Computed properties of Sc2S2Se (Immm)

The starting structure is a calculated one, made by putting other elements into a structure from the Materials Project or the Crystallography Open Database and relaxing it with the learned potential PET-OMat.

The geometry is from r2SCAN (our DFT code, 500 eV cutoff) under symmetry constraints. Single-point runs followed with the hybrid HSE06 (our DFT code).

Computing times, on virtual CPUs of a shared AMD EPYC server
Method | k-points | One run
r2SCAN (our DFT code) | 7×7×7 | 35 s on 1 CPU
r2SCAN (VASP) | 7×7×7 | not given
TASK (GPAW) | 7×7×7 | not given
SCAN (GPAW) | 7×7×7 | not given
HSEsol (our DFT code) | 4×4×4 | 44 s on 1 CPU
HSE06 (our DFT code) | 4×4×4 | 44 s on 1 CPU
RPA@r2SCAN (VASP) | n/a | not given
One run is the wall time to compute the 5-atom cell from scratch, at fixed geometry with those k-points, plus any analysis of its bands, orbitals and charges, which differs between methods. The RPA's time for a cell covers about twenty starts of its program, on the primitive cell and several k-meshes, which count as one run.

The formation energy's elemental references include the S8 molecule. For the thermal conductivity, force constants were fitted to randomly displaced supercells, with k-meshes of their own, for the phonons' Boltzmann equation with three-phonon, four-phonon and isotope scattering. The crystal is perfect, ordered and at its 0 K volume, and conduction and scattering by electrons are left out. With r2SCAN or PBEsol, half of about 90 measured crystals came within a fifth and nine in ten within a factor of 2, not counting the softest and most anharmonic, for which no value is given. A random alloy can conduct several times less than an ordered one, and tens of times less if its masses differ widely. A learned potential lacks long-range dipole forces, and is typically 10 to 25% from DFT.

The crystal is orthorhombic (Immm). Its primitive cell in JSON:
{"lattice_angstrom": [[-3.7635, 0.0, 0.0], [0.0, 5.1125, 0.0], [1.8817, -2.5563, -5.928]], "species": ["S", "S", "Sc", "Sc", "Se"], "fractional": [[0.19, 0.69, 0.3801], [0.81, 0.31, 0.6199], [0.8368, 0.8368, 0.6736], [0.1632, 0.1632, 0.3264], [0.5, 0.0, 0.0]]}

At 0 K, r2SCAN finds no imaginary vibration at the zone centre. The RPA's numerical error is about 5 meV per atom in a crystal with a clear gap and 15 in one without, or at times three times that, so it doesn't resolve smaller differences. In RPA@r2SCAN (VASP), at the r2SCAN geometry, this crystal's formation energy from the elements is −2.127 eV/atom.

Property | r2SCAN | HSE06
Band gap (eV) | 1.57 | 2.13
Formation energy (eV/atom) | −2.139 | n/a
Volume per atom (Å³) | 22.81 | n/a
Mean lattice thermal conductivity at 300 K (W/(m K)) | 10.35 | n/a

In r2SCAN the gap is indirect; the valence edge is mainly S p and Se p; the conduction edge is mainly Sc d. PBEsol in our DFT code disagrees on the band gap, giving 1.02 eV.